Computed properties of KRhSeS (C2/m)

KRhSeS was built from KRhSe2 (P-3m1) by replacing 50% of the Se by S in an ordered pattern.

How was it computed?
HSE06: hybrid DFT (our DFT code), gave the structure
r2SCAN: meta-GGA DFT (our DFT code), relaxed for itself
PET-OMat-S: machine-learned potential, relaxed for itself

Computing times, on virtual CPUs of a shared AMD EPYC server
Method | k-points | One run
HSE06 (our DFT code) | 4×4×4 | 89 s on 2 CPUs
r2SCAN (our DFT code) | 7×7×7 | 1.8 min on 1 CPU
LAK (VASP) | 7×7×7 | not given
DD-PBE0 (VASP) | 4×4×4 | not given
PET-OMat-S | n/a | under 1 s on 1 CPU
PBEsol+DMFT (w2dynamics) | 10×6×10 | not given
One run is the wall time to compute the 8-atom cell from scratch, at fixed geometry with those k-points, plus any analysis of its bands, orbitals and charges, which differs between methods. One run of DD-PBE0 (VASP) leaves out the run for its permittivity. Semilocal runs correct the energies, forces and stresses of HSE06 (our DFT code) for a coarse k-mesh, and a single run's time leaves them out. DMFT's k-points and times are for primitive cells, which can have fewer atoms, and one run covers its bands and all the iterations of its loop.

The formation energy's elemental references include the S8 molecule. The HSE06 k-mesh is coarse, which can put its gap about 0.05 eV off.

What does the calculation predict?
Property | HSE06 | r2SCAN | PET-OMat-S
Band gap (eV) | 1.97 | 1.17 | n/a
Formation energy (eV/atom) | −0.937 | −0.903 | −0.730
Volume per atom (Å³) | 21.46 | 21.59 | 22.11
Bulk modulus (GPa) | 65 | 64 | 57
Harmonic-mean hole mass (m_e) | n/a | 1.37 | n/a
Shear modulus (GPa) | 36 | 35 | 31

In HSE06 the gap is indirect. Dynamical mean-field theory (PBEsol+DMFT in w2dynamics; U = 4.5 eV and J = 0.67 eV on Rh d; a static U of 3 eV on S p and 3 eV on Se p) describes the paramagnet at 600 K. Such results depend on U and J, and a gap is typically 0.6 eV off. The paramagnet is an insulator, whose states are 47% Rh d just below the gap and 45% just above. It has a gap of about 1.3 eV and no large unscreened d moment.

What is known of its stability?
At 0 K, PBEsol in our DFT code finds no imaginary vibration at the zone centre. Its HSE06 energy of mixing from KRhSe2 and KRhS2 in the P-3m1 structure is +12 meV/atom.

Where are the atoms?
The crystal is monoclinic (C2/m). Its primitive cell in extended XYZ format, in Å:
8
Lattice="-3.7277 0 0 0 6.4487 0.0187 -1.8638 -3.2443 -7.1504" pbc="T T T"
K -3.728 0.1 -0.08
K -3.728 -0.12 -7.061
S -1.864 -1.094 -4.684
S -1.864 1.074 -2.457
Se -3.728 2.157 -4.834
Se -3.728 4.272 -2.289
Rh -1.864 3.214 -3.561
Rh -3.728 -0.01 -3.571